Monoclinic Au2Ni2V2O11 from first principles

The starting structure is that of Ag2V4O11 (C2/m), with the V on one of its sites replaced by Ni, and Ag replaced by Au.

Method
VASP relaxed the atoms and the lattice in PBE+U, with PBE PAW potentials (O, V_pv, Ni_pv, Au), a 520 eV cutoff, Gaussian smearing of 0.05 eV, U = 3.25 eV on V d, U = 6.2 eV on Ni d and 7×7×7 k-points along the computed cell's own vectors. r2SCAN was run once at that geometry, with no U, from the same starting spins. The spins are collinear and spin–orbit coupling is left out, so no moment has an orbital part. An atom's moment is the part within a sphere round it, so the atoms' moments needn't add up to the cell's. In a test, such moments on V to Ni lay typically 0.2 to 0.4 μB from measured ordered moments. In a test, a search of spin orders like the one below ended with antiparallel spins for three in four known antiferromagnets, and with parallel ones for seven in eight ferromagnets.

Computing times, on virtual CPUs of a shared Intel Xeon server
Method | k-points | Work | Runs | Total CPU time
PBE+U (VASP) | 7×7×7 | 1 cell of 17 atoms, relaxed | 14 | 26 h
r2SCAN (VASP) | 7×7×7 | 1 cell of 17 atoms, fixed geometry | 1 | 3.8 h
A total includes any relaxation, mostly from another method's geometry, and further runs for band edges, spin states, other properties or references, whose cells and meshes can differ.

In a metal, r2SCAN tends to overstate moments. The PBE+U formation energy is against the pure elements, each relaxed by the same method but with no U on V or Ni. It includes the fitted corrections of Wang et al. (2021) that the Materials Project uses: −0.687 eV for each O, −1.700 eV for each V and −2.541 eV for each Ni. In a test on known compounds, such values lay typically 0.05 eV per atom from measured enthalpies, and over 0.18 in one case of ten. It doesn't show whether the crystal is stable against other compounds.

Results
Property | Method and value
Net spin moment of the 17-atom cell | PBE+U gives 2.02 μB, r2SCAN gives 2.26 μB
Formation energy | PBE+U gives −1.264 eV/atom
Volume | PBE+U gives 12.54 Å³ per atom

In PBE+U the state given has parallel spins, and no gap or one of under 0.1 eV. Its spins started with sizes of 3 μB on V and 1 μB on Ni. The crystal was first relaxed from a start with parallel spins, and one other pattern of signs was then tried at that geometry. The first state is the one given. The other had antiparallel spins that cancel, and lay 25 meV per atom of Ni above it. An order that wasn't tried may lie lower. The relaxation kept the symmetry of the atoms and their starting spins. Any distortions of under 0.02 Å were then averaged out.

Structure
The crystal is monoclinic (C2/m). Its 17-atom cell in JSON:
{"lattice_angstrom": [[0.0, -3.3875, 0.0], [-7.3252, 1.6938, 0.2691], [-1.614, 1.6938, -8.5305]], "species": ["O", "O", "O", "O", "O", "O", "O", "O", "O", "O", "O", "V", "V", "Ni", "Ni", "Au", "Au"], "fractional": [[0.5006, 0.6791, 0.3222], [0.4994, 0.3209, 0.6778], [0.6673, 0.662, 0.6726], [0.3327, 0.338, 0.3274], [0.8231, 0.6394, 0.0068], [0.1769, 0.3606, 0.9932], [0.0, 0.0, 0.0], [0.3303, 0.8637, 0.7969], [0.8215, 0.067, 0.576], [0.1785, 0.933, 0.424], [0.6697, 0.1363, 0.2031], [0.8505, 0.823, 0.878], [0.1495, 0.177, 0.122], [0.6605, 0.855, 0.4661], [0.3395, 0.1451, 0.5339], [0.9174, 0.5102, 0.3246], [0.0826, 0.4898, 0.6754]]}

Spin moments in μB, in the same order of atoms:
PBE+U: −0.06 −0.06 0.04 0.04 −0.01 −0.01 −0.01 0.00 −0.23 −0.23 0.00 0.01 0.01 1.30 1.30 −0.01 −0.01
r2SCAN: 0.00 0.00 0.12 0.12 0.01 0.01 0.00 0.02 −0.02 −0.02 0.02 0.00 0.00 0.98 0.98 0.00 0.00